Trigonal CrNiSe2 from first principles

This crystal was built from FeNiSe2 (P-3m1; itself made from FeSe by substitution) by replacing Fe by Cr.

Method
PBEsol: plane-wave DFT (VASP), gave the structure
MACE-MPA-0: machine-learned potential, relaxed for itself
r2SCAN: meta-GGA DFT (GPAW), at the PBEsol geometry

Computing times, on virtual CPUs of a shared server
Method | k-points | One run
PBEsol (VASP) | 11×11×7 | not given
r2SCAN (GPAW) | 11×11×7 | 9.4 min on 8 CPUs
HSE06 (VASP) | 6×6×4 | not given
MACE-MPA-0 | n/a | under 1 s on 1 CPU
One run is the wall time to compute the 4-atom cell from scratch, at fixed geometry with those k-points, plus any analysis of its bands, orbitals and charges, which differs between methods.

The density of states is a broadened average over interpolated bands, and can be 20% or more from the value at the Fermi level itself. The Fermi velocity is from interpolated bands, which at times puts it 10 to 20% too low. Bulk CrNiSe2 was computed with parallel spins. At its relaxed geometry under PBEsol, one antiparallel start ends about 55 meV per magnetic atom higher, and no other order was tried.

Properties
Property | PBEsol | MACE-MPA-0 | r2SCAN
Formation energy (eV/atom) | −0.309 | −0.278 | n/a
Spin moment per atom (μB) | 0.57 | n/a | 0.99
Volume per atom (Å³) | 15.55 | 16.88 | n/a
Bulk modulus (GPa) | n/a | 85 | n/a
Density of states at E_F (states/eV per atom) | 0.63 | n/a | 0.61
Highest phonon at Γ (cm⁻¹) | 217 | 181 | n/a
Mean Fermi velocity (10⁵ m/s) | 3.3 | n/a | 2.5

It has no band gap in PBEsol, and the states at the Fermi level are mainly Ni d and Cr d.

Stability
At 0 K, PBEsol finds no imaginary vibration at the zone centre.

Structure
Trigonal, P-3m1 (No. 164), with a = 3.595 Å, c = 5.555 Å
Cr 1a (0, 0, 0)
Ni 1b (0, 0, 1/2)
Se 2d (1/3, 2/3, 0.256)